Relaxed structures: Sc2AlN3

In Sc2AlN3, every Al atom was replaced by B, Ga or In. Each began in the structure of Sc2AlN3, and the atoms and the lattice relaxed within its symmetry.

Sc2GaN3 (C2/m), relaxed in LDA (VASP):
{"group": "C2/m", "cell": {"a": 10.241, "b": 3.093, "c": 8.746, "beta": 115.83}, "sites": [["Ga", "4i", 0.1687, 0.5, 0.0854], ["N", "2a", 0, 0, 0], ["N", "2c", 0, 0, 0.5], ["N", "4i", 0.1639, 0.5, 0.3303], ["N", "4i", 0.1753, 0.5, 0.8424], ["Sc", "4i", 0.005, 0, 0.7594], ["Sc", "4i", 0.1677, 0.5, 0.5847]]}

Sc2GaN3 (C2/m), held on the lattice of Sc2AlN3, relaxed in LDA (VASP):
{"group": "C2/m", "cell": {"a": 10.128, "b": 3.059, "c": 8.623, "beta": 115.29}, "sites": [["Ga", "4i", 0.1681, 0.5, 0.0851], ["N", "2a", 0, 0, 0], ["N", "2c", 0, 0, 0.5], ["N", "4i", 0.1638, 0.5, 0.33], ["N", "4i", 0.1753, 0.5, 0.8428], ["Sc", "4i", 0.0051, 0, 0.7591], ["Sc", "4i", 0.1678, 0.5, 0.5849]]}
